Computed properties of BiPSe4 (Cmcm)

BiPSe4 was modelled from BiPO4 (P21/m) by replacing O by Se.

Method
Our DFT code relaxed the cell in r2SCAN, with our DFT code's soft PAW datasets, plane waves to 500 eV, Gaussian smearing of 0.02 eV. That geometry also served for the hybrid PBE0@PBE (GPAW). A copy was also relaxed with PBEsol (our DFT code).

Computing times, on virtual CPUs of a shared Intel Xeon (Granite Rapids) server
Method | k-points | One run
r2SCAN (our DFT code) | 4×3×4 | 2.5 min on 1 CPU
r2SCAN (VASP) | 4×3×4 | not given
PBEsol (our DFT code) | 4×3×4 | 96 s on 1 CPU
LAK (VASP) | 4×3×4 | not given
PBE0@PBE (GPAW) | 3×2×3 | not given
One run is the wall time to compute the 12-atom cell from scratch, at fixed geometry with those k-points, plus any analysis of its bands, orbitals and charges, which differs between methods.

A machine-learned potential finds that this structure, once disturbed, distorts and gains at least 61 meV per atom. The PBE0@PBE k-mesh misses a band edge, which was reached by a step of 0.61 eV along the r2SCAN bands. Spin-orbit coupling is left out of the properties listed below, though the crystal holds Bi. The formation energy's elemental references include orthorhombic P.

Structure
The crystal is orthorhombic (Cmcm). Its primitive cell in extended XYZ format, in Å:
12
Lattice="6.1036 0 -0.1027 0 10.1141 0 -0.6769 0 6.0668" pbc="T T T"
Se 1.035 4.275 1.137
Se 3.776 7.586 1.63
Se 4.392 9.332 4.827
Se 4.392 5.839 4.827
Se 1.035 0.782 1.137
Se 1.651 2.529 4.334
Se 4.159 2.529 2.052
Se 1.267 7.586 3.912
P 1.997 2.529 2.195
P 3.43 7.586 3.769
Bi 5.041 2.529 5.54
Bi 0.386 7.586 0.424

Stability
At 0 K, PBEsol finds it unstable, with imaginary vibration at the zone centre (down to 51i cm⁻¹).

Properties
Property | Method and value
Band gap (eV) | r2SCAN gives 0.60, PBE0@PBE gives 1.79, PBEsol gives 0.18
Formation energy (eV/atom) | r2SCAN gives −0.132, PBEsol gives −0.064
Volume per atom (Å³) | r2SCAN gives 31.15, PBEsol gives 28.82
Harmonic-mean electron mass (m_e) | r2SCAN gives 0.719

In r2SCAN the gap is direct; the valence edge is mainly Se p; the conduction edge is mainly Se p and P s. The machine-learned potential SevenNet-0 has no result, as it relaxes the crystal to another structure.